Relaxed structures: Gd2SiWO8

Hydrostatic pressure was applied to Gd2SiWO8. The atoms and the lattice relaxed at each pressure.

Gd2SiWO8 (I-4), at 2 GPa, spin-polarized, relaxed in PBEsol (VASP):
{"group": "I-4", "cell": {"a": 5.06, "c": 10.979}, "sites": [["Gd", "2b", 0, 0, 0.5], ["Gd", "2c", 0, 0.5, 0.25], ["O", "8g", 0.1531, 0.267, 0.0824], ["O", "8g", 0.1615, 0.7227, 0.6659], ["Si", "2d", 0, 0.5, 0.75], ["W", "2a", 0, 0, 0]]}

Gd2SiWO8 (I-4), at 4 GPa, spin-polarized, relaxed in PBEsol (VASP):
{"group": "I-4", "cell": {"a": 5.044, "c": 10.922}, "sites": [["Gd", "2b", 0, 0, 0.5], ["Gd", "2c", 0, 0.5, 0.25], ["O", "8g", 0.1544, 0.267, 0.0829], ["O", "8g", 0.1629, 0.722, 0.6654], ["Si", "2d", 0, 0.5, 0.75], ["W", "2a", 0, 0, 0]]}

Gd2SiWO8 (I-4), at 8 GPa, spin-polarized, relaxed in PBEsol (VASP):
{"group": "I-4", "cell": {"a": 5.013, "c": 10.814}, "sites": [["Gd", "2b", 0, 0, 0.5], ["Gd", "2c", 0, 0.5, 0.25], ["O", "8g", 0.157, 0.267, 0.0837], ["O", "8g", 0.1656, 0.7204, 0.6646], ["Si", "2d", 0, 0.5, 0.75], ["W", "2a", 0, 0, 0]]}
